Relaxed structures: MnFe2Ni

A uniaxial stress strained MnFe2Ni along [001]. Positive strain is tensile. The atoms and the rest of the lattice relaxed, so that the only stress is the imposed one.

MnFe2Ni (P4/mmm), -2% uniaxial strain along [001], spin-polarized, relaxed in LDA (VASP) (doubtful):
{"group": "P4/mmm", "cell": {"a": 2.424, "c": 6.757}, "sites": [["Fe", "2g", 0, 0, 0.2559], ["Mn", "1d", 0.5, 0.5, 0.5], ["Ni", "1c", 0.5, 0.5, 0]]}

MnFe2Ni (P4/mmm), -1% uniaxial strain along [001], spin-polarized, relaxed in LDA (VASP) (doubtful):
{"group": "P4/mmm", "cell": {"a": 2.416, "c": 6.826}, "sites": [["Fe", "2g", 0, 0, 0.2558], ["Mn", "1d", 0.5, 0.5, 0.5], ["Ni", "1c", 0.5, 0.5, 0]]}

MnFe2Ni (P4/mmm), +1% uniaxial strain along [001], spin-polarized, relaxed in LDA (VASP) (doubtful):
{"group": "P4/mmm", "cell": {"a": 2.4, "c": 6.964}, "sites": [["Fe", "2g", 0, 0, 0.2553], ["Mn", "1d", 0.5, 0.5, 0.5], ["Ni", "1c", 0.5, 0.5, 0]]}

MnFe2Ni (P4/mmm), +2% uniaxial strain along [001], spin-polarized, relaxed in LDA (VASP) (doubtful):
{"group": "P4/mmm", "cell": {"a": 2.392, "c": 7.033}, "sites": [["Fe", "2g", 0, 0, 0.255], ["Mn", "1d", 0.5, 0.5, 0.5], ["Ni", "1c", 0.5, 0.5, 0]]}

MnFe2Ni (P4/mmm), +2% uniaxial strain along [001], other dimensions held, spin-polarized, relaxed in LDA (VASP) (doubtful):
{"group": "P4/mmm", "cell": {"a": 2.408, "c": 7.033}, "sites": [["Fe", "2g", 0, 0, 0.2553], ["Mn", "1d", 0.5, 0.5, 0.5], ["Ni", "1c", 0.5, 0.5, 0]]}
